Computed properties of Hf3Te5Se (R3)

Hf3Te5Se was built from PtSe2 (P-3m1) by replacing 83.3% of the Se by Te in an ordered pattern, then replacing Pt by Ti, then replacing Ti by Hf.

Our DFT code relaxed the cell in rVV10, with our DFT code's soft PAW datasets, plane waves to 420 eV, Gaussian smearing of 0.1 eV. A copy was also relaxed with r2SCAN+rVV10 (our DFT code).

Computing times, on virtual CPUs of a shared AMD EPYC server
Method | k-points | One run
rVV10 (our DFT code) | 6×6×6 | 97 s on 1 CPU
r2SCAN+rVV10 (our DFT code) | 6×6×6 | 54 s on 2 CPUs
rMS-RPBEl (VASP) | 6×6×6 | not given
One run is the wall time to compute the 9-atom cell from scratch, at fixed geometry with those k-points, plus any analysis of its bands, orbitals and charges, which differs between methods.

The density of states is a broadened average over interpolated bands, and can be 20% or more from the value at the Fermi level itself. The geometry comes from the rVV10 functional, which tends to make lattice constants too large, by up to about 3%.

The crystal is trigonal (R3). Its primitive cell in fractional coordinates:
a, b, c = 7.806, 7.806, 7.806 Å; α, β, γ = 52.32°, 52.32°, 52.32°
Te 0.0928 0.4196 0.7505
Te 0.4172 0.7595 0.0863
Te 0.7529 0.0838 0.4262
Te 0.91 0.5766 0.2433
Te 0.2436 0.9103 0.577
Se 0.5899 0.2565 0.9232
Hf 0.9904 0.0046 0.9985
Hf 0.3379 0.3318 0.3238
Hf 0.6652 0.6571 0.6713

Property | Method and value
Formation energy (eV/atom) | rVV10 gives −0.840, r2SCAN+rVV10 gives −1.068
Volume per atom (Å³) | rVV10 gives 30.64, r2SCAN+rVV10 gives 30.09
Bulk modulus (GPa) | rVV10 gives 29, r2SCAN+rVV10 gives 28
Density of states at E_F (states/eV per atom) | rVV10 gives 0.21, r2SCAN+rVV10 gives 0.10
Shear modulus (GPa) | rVV10 gives 19, r2SCAN+rVV10 gives 21
Highest phonon at Γ (cm⁻¹) | rVV10 gives 181, r2SCAN+rVV10 gives 193

It has no band gap in rVV10, and the states at the Fermi level are mainly Hf d and Te p.

At 0 K, rVV10 finds no imaginary vibration at the zone centre.